Relaxed structures: SrPtSb

Films of SrPtSb with (11-20) faces were cut to different thicknesses. Each has the bulk's composition, and bare surfaces. The in-plane lattice was held at the bulk's, and all atoms relaxed.

The (11-20) surface of SrPtSb (P-6m2), 4.5 Å film, relaxed in r2SCAN (our DFT code):
6
Lattice="4.5401 0 0 0 7.8489 0 0 0 15.2554" pbc="T T F"
Sb 2.27 7.195 5.926
Sr 0 3.27 6.721
Pt 2.27 1.308 7.628
Pt 2.27 5.233 7.627
Sr 0 7.194 8.535
Sb 2.27 3.271 9.329

The (11-20) surface of SrPtSb (P-6m2), 4.5 Å film, relaxed in PBEsol (Quantum ESPRESSO):
6
Lattice="4.4245 0 0 0 7.815 0 0 0 15.2554" pbc="T T F"
Sb 2.212 7.165 5.915
Sr 0 3.255 6.728
Pt 2.212 1.303 7.629
Pt 2.212 5.21 7.626
Sr 0 7.162 8.527
Sb 2.212 3.258 9.34

The (11-20) surface of SrPtSb (P-6m2), 6.8 Å film, relaxed in r2SCAN (our DFT code):
9
Lattice="4.5401 0 0 0 7.8489 0 0 0 17.5108" pbc="T T F"
Sb 2.27 6.494 6.328
Sr 0 3.785 6.48
Pt 2.27 1.212 6.828
Sr 0 0.025 8.755
Sb 2.27 2.886 8.755
Pt 2.27 5.503 8.755
Pt 2.27 1.212 10.683
Sr 0 3.785 11.03
Sb 2.27 6.494 11.183

The (11-20) surface of SrPtSb (P-6m2), 6.8 Å film, relaxed in PBEsol (Quantum ESPRESSO):
9
Lattice="4.4245 0 0 0 7.815 0 0 0 17.5108" pbc="T T F"
Sb 2.212 6.471 6.332
Sr 0 3.734 6.475
Pt 2.212 1.217 6.823
Sr 0 0.04 8.755
Sb 2.212 2.886 8.755
Pt 2.212 5.489 8.755
Pt 2.212 1.217 10.688
Sr 0 3.734 11.036
Sb 2.212 6.471 11.179

The (11-20) surface of SrPtSb (P-6m2), 9.0 Å film, relaxed in r2SCAN (our DFT code):
12
Lattice="4.5401 0 0 0 7.8489 0 0 0 19.7662" pbc="T T F"
Sb 2.27 6.527 6.177
Sr 0 3.826 6.682
Pt 2.27 1.186 6.887
Pt 2.27 5.362 8.524
Sr 0 0.003 8.59
Sb 2.27 2.719 8.94
Sb 2.27 6.644 10.826
Pt 2.27 1.437 11.243
Sr 0 3.927 11.176
Pt 2.27 5.11 12.879
Sr 0 7.75 13.084
Sb 2.27 2.603 13.59

The (11-20) surface of SrPtSb (P-6m2), 9.0 Å film, relaxed in PBEsol (Quantum ESPRESSO):
12
Lattice="4.4245 0 0 0 7.815 0 0 0 19.7662" pbc="T T F"
Sb 2.212 6.499 6.176
Sr 0 3.792 6.687
Pt 2.212 1.179 6.892
Pt 2.212 5.343 8.528
Sr 0 0.011 8.606
Sb 2.212 2.712 8.941
Sb 2.212 6.62 10.825
Pt 2.212 1.436 11.238
Sr 0 3.919 11.16
Pt 2.212 5.087 12.875
Sr 0 7.7 13.079
Sb 2.212 2.592 13.59

The (11-20) surface of SrPtSb (P-6m2), 11.3 Å film, relaxed in r2SCAN (our DFT code):
15
Lattice="4.5401 0 0 0 7.8489 0 0 0 22.0216" pbc="T T F"
Sb 2.27 6.529 6.21
Sr 0 3.781 6.62
Pt 2.27 1.189 6.892
Pt 2.27 5.384 8.546
Sr 0 7.844 8.696
Sb 2.27 2.768 8.898
Pt 2.27 1.235 11.011
Sr 0 4.004 11.011
Sb 2.27 6.488 11.011
Sb 2.27 2.768 13.123
Sr 0 7.844 13.326
Pt 2.27 5.384 13.475
Pt 2.27 1.189 15.13
Sr 0 3.781 15.402
Sb 2.27 6.529 15.811

The (11-20) surface of SrPtSb (P-6m2), 11.3 Å film, relaxed in PBEsol (Quantum ESPRESSO):
15
Lattice="4.4245 0 0 0 7.815 0 0 0 22.0216" pbc="T T F"
Sb 2.212 6.507 6.228
Sr 0 3.755 6.632
Pt 2.212 1.201 6.875
Pt 2.212 5.355 8.557
Sr 0 0 8.708
Sb 2.212 2.743 8.903
Pt 2.212 1.232 11.011
Sr 0 3.983 11.011
Sb 2.212 6.46 11.011
Sb 2.212 2.743 13.119
Sr 0 0 13.313
Pt 2.212 5.355 13.464
Pt 2.212 1.201 15.147
Sr 0 3.755 15.39
Sb 2.212 6.507 15.794
